TiZrAl4 (F-43m)

TiZrAl4 was built from HfZrAl4 (F-43m) by replacing Hf by Ti.

How was it computed?
Structure relaxed by r2SCAN in the program VASP. Also run on that structure: RPA@r2SCAN (VASP). Relaxed separately: PBEsol (GPAW) and the machine-learned potential PET-OMAD-S.

Computing times, on virtual CPUs of a shared Intel Xeon server
Method | k-points | One run
r2SCAN (VASP) | 9×9×9 | not given
PBEsol (GPAW) | 9×9×9 | 65 s on 2 CPUs
MGGAC (VASP) | 9×9×9 | not given
HSE06 (VASP) | 8×8×8 | not given
RPA@r2SCAN (VASP) | n/a | not given
PET-OMAD-S | n/a | under 1 s on 1 CPU
PBEsol+DMFT (w2dynamics) | 14×14×14 | not given
One run is the wall time to compute the 6-atom cell from scratch, at fixed geometry with those k-points, plus any analysis of its bands, orbitals and charges, which differs between methods. HSE06 (VASP) takes its exact exchange from every second k-point along each axis. The RPA's time for a cell covers about twenty starts of its program, on the primitive cell and several k-meshes, which count as one run. DMFT's k-points and times are for primitive cells, which can have fewer atoms, and one run covers its bands and all the iterations of its loop.

The RPA's numerical error is about 5 meV per atom in a crystal with a clear gap and 15 in one without, or at times three times that, so it doesn't resolve smaller differences. Optical values are for the mean permittivity over polarisations, from direct transitions, broadened by 0.1 eV or more, and lack excitons, local fields and phonons. They have a k-mesh of their own (16×16×16), which can leave them a few per cent off. Free electrons have Gaussian fillings of 0.2 eV here, and an assumed damping of 0.1 eV. In tests on known metals, the reflectance of orange or red light was typically 5 points off, but up to 30 in coloured ones such as copper and gold. In tests on known crystals, the index and extinction at 193 nm were typically 0.1 off, and at times 0.6.

What does the calculation predict?
Property | r2SCAN | PBEsol | RPA@r2SCAN | PET-OMAD-S
Formation energy (eV/atom) | −0.498 | −0.429 | −0.447 | −0.428
Volume per atom (Å³) | 16.72 | 16.58 | n/a | 16.53
Reflectance at 589 nm (%) | 56.5 | 57.5 | n/a | n/a
Refractive index at 589 nm | 3.91 | 3.98 | n/a | n/a
Extinction coefficient at 193 nm | 2.99 | 2.95 | n/a | n/a
Bulk modulus (GPa) | n/a | n/a | n/a | 106

It has no band gap in r2SCAN. Dynamical mean-field theory (PBEsol+DMFT in w2dynamics; U = 3.7 eV and J = 0.57 eV on Ti d) describes the paramagnet at 600 K. Such results depend on U and J. The paramagnet is a Fermi liquid. It has a mass enhancement of 1.1 and no large unscreened d moment.

What is known of its stability?
At 0 K, PET-OMAD-S finds no imaginary vibration in a supercell of 48 atoms.

Where are the atoms?
The crystal is cubic, F-43m (No. 216), with a = 7.376 Å. Its sites are Al 16e (0.125, 0.125, 0.625); Zr 4c (1/4, 1/4, 1/4); Ti 4a (0, 0, 0).